Hexagonal V4N2PAs from first principles

The starting structure is a calculated one from the Open Quantum Materials Database.

Method
r2SCAN: meta-GGA DFT (our DFT code), gave the structure
HSE06: hybrid DFT (our DFT code), at the r2SCAN geometry
PBEsol: plane-wave DFT (our DFT code), relaxed for itself
PET-OMat-S: machine-learned potential, relaxed for itself

Computing times, on virtual CPUs of a shared AMD EPYC server
Method | k-points | One run
r2SCAN (our DFT code) | 15×15×4 | 69 s on 1 CPU
r2SCAN (VASP) | 15×15×4 | not given
PBEsol (our DFT code) | 15×15×4 | 38 s on 1 CPU
r2SCAN+SOC (our DFT code) | 15×15×4 | 2 min on 1 CPU
HSE06 (our DFT code) | 14×14×4 | 44 s on 8 CPUs
HSEsol (our DFT code) | 14×14×4 | 44 s on 8 CPUs
PET-OMat-S | n/a | under 1 s on 1 CPU
PBEsol+DMFT (w2dynamics) | 12×12×4 | not given
One run is the wall time to compute the 8-atom cell from scratch, at fixed geometry with those k-points, plus any analysis of its bands, orbitals and charges, which differs between methods. DMFT's k-points and times are for primitive cells, which can have fewer atoms, and one run covers its bands and all the iterations of its loop.

The formation energy's elemental references include orthorhombic P. HSE06 tends to make a metal's bands too wide and its moments too large, so a GGA is often nearer to measurement. The density of states is a broadened average over interpolated bands, and can be 20% or more from the value at the Fermi level itself.

Structure
The crystal is hexagonal (P-6m2). Its primitive cell in extended XYZ format, in Å:
8
Lattice="3.0627 0 0 -1.5314 2.6524 0 0 0 11.099" pbc="T T T"
N 1.531 0.884 2.824
N 1.531 0.884 8.275
P 0 1.768 5.549
V 0 0 3.904
V 0 0 7.195
V 0 1.768 1.884
V 0 1.768 9.215
As 0 0 0

Stability
At 0 K, PBEsol finds no imaginary vibration at the zone centre.

Properties
Formation energy (eV/atom): r2SCAN gives −0.920, PBEsol gives −0.972, PET-OMat-S gives −0.857
Volume per atom (Å³): r2SCAN gives 11.27, PBEsol gives 11.02, PET-OMat-S gives 11.47
Bulk modulus (GPa): PBEsol gives 233, PET-OMat-S gives 199
Density of states at E_F (states/eV per atom): r2SCAN gives 0.66, HSE06 gives 0.47, PBEsol gives 0.66
Shear modulus (GPa): PBEsol gives 109, PET-OMat-S gives 82
Debye temperature from elasticity (K): PBEsol gives 618, PET-OMat-S gives 542
Highest phonon at Γ (cm⁻¹): PBEsol gives 591, PET-OMat-S gives 559

It has no band gap in r2SCAN, and the states at the Fermi level are mainly V d. It has none in HSE06 or HSEsol either. Dynamical mean-field theory (PBEsol+DMFT in w2dynamics; U = 5.8 eV and J = 0.64 eV on V d; a static U of 2 eV on As p and 6 eV on N p and 2 eV on P p) describes the paramagnet at 600 K. Such results depend on U and J, and some true Mott insulators stay metals. The paramagnet is a Fermi liquid. It has a mass enhancement of 1.4 and no large unscreened d moment.